WMoP2F2 (P-6m2)

WMoP2F2 was derived from WMoP2Cl2 (P-6m2; itself made from MoS2 by substitution) by replacing Cl by F.

VASP relaxed the cell in PBE+D3(BJ), with PBE PAW potentials (F, P, Mo_sv, W_sv), a 520 eV cutoff, Gaussian smearing of 0.1 eV.

Computing times, on virtual CPUs of a shared server
Method | k-points | One run
PBE+D3(BJ) (VASP) | 16×16×3 | 4.1 min on 1 CPU
One run is the wall time to compute the 6-atom cell from scratch, at fixed geometry with those k-points, plus any analysis of its bands, orbitals and charges, which differs between methods.

A machine-learned potential finds that this structure, once disturbed, distorts and gains at least 217 meV per atom. The density of states is a broadened average over interpolated bands, and can be 20% or more from the value at the Fermi level itself. The formation energy's elemental references include orthorhombic P.

Formation energy (eV/atom): PBE+D3(BJ) gives −0.419
Volume per atom (Å³): PBE+D3(BJ) gives 14.60
Density of states at E_F (states/eV per atom): PBE+D3(BJ) gives 0.97

It has no band gap in PBE+D3(BJ).

Hexagonal, P-6m2 (No. 187), with a = 2.805 Å, c = 12.861 Å
P 2h (1/3, 2/3, 0.1491)
F 2i (2/3, 1/3, 0.3732)
Mo 1e (2/3, 1/3, 0)
W 1d (1/3, 2/3, 1/2)